Relaxed structures: Mo3Ag

In Mo3Ag, every Ag atom was replaced by Cu, Ru or Ir. Each began in the structure of Mo3Ag, and the atoms and the lattice relaxed within its symmetry.

Mo3Cu (P2/m), unstable to distortion according to a learned potential, relaxed in PBEsol:
{"group": "P2/m", "cell": {"a": 2.598, "b": 4.392, "c": 5.164, "beta": 99.71}, "sites": [["Cu", "1g", 0.5, 0, 0.5], ["Mo", "1a", 0, 0, 0], ["Mo", "2n", 0.2411, 0.5, 0.7472]]}

Mo3Ru (P2/m), relaxed in r2SCAN:
{"group": "P2/m", "cell": {"a": 2.729, "b": 4.364, "c": 5.174, "beta": 100.5}, "sites": [["Mo", "1a", 0, 0, 0], ["Mo", "2n", 0.2243, 0.5, 0.7497], ["Ru", "1g", 0.5, 0, 0.5]]}

Mo3Ru (P2/m), relaxed in PBEsol:
{"group": "P2/m", "cell": {"a": 2.71, "b": 4.336, "c": 5.149, "beta": 100.51}, "sites": [["Mo", "1a", 0, 0, 0], ["Mo", "2n", 0.2234, 0.5, 0.75], ["Ru", "1g", 0.5, 0, 0.5]]}

Mo3Ir (P2/m), unstable to distortion according to a learned potential, relaxed in r2SCAN:
{"group": "P2/m", "cell": {"a": 2.705, "b": 4.375, "c": 5.253, "beta": 100.44}, "sites": [["Ir", "1g", 0.5, 0, 0.5], ["Mo", "1a", 0, 0, 0], ["Mo", "2n", 0.2045, 0.5, 0.7498]]}

Mo3Ir (P2/m), unstable to distortion according to a learned potential, relaxed in PBEsol:
{"group": "P2/m", "cell": {"a": 2.687, "b": 4.318, "c": 5.276, "beta": 101.09}, "sites": [["Ir", "1g", 0.5, 0, 0.5], ["Mo", "1a", 0, 0, 0], ["Mo", "2n", 0.1995, 0.5, 0.7504]]}

Mo3Ru (P2/m), held on the lattice of Mo3Ag, relaxed in r2SCAN:
{"group": "P2/m", "cell": {"a": 2.657, "b": 4.478, "c": 5.506, "beta": 102.42}, "sites": [["Mo", "1a", 0, 0, 0], ["Mo", "2n", 0.2139, 0.5, 0.7469], ["Ru", "1g", 0.5, 0, 0.5]]}

Mo3Ru (P2/m), held on the lattice of Mo3Ag, relaxed in PBEsol:
{"group": "P2/m", "cell": {"a": 2.64, "b": 4.413, "c": 5.526, "beta": 103.53}, "sites": [["Mo", "1a", 0, 0, 0], ["Mo", "2n", 0.2058, 0.5, 0.7473], ["Ru", "1g", 0.5, 0, 0.5]]}
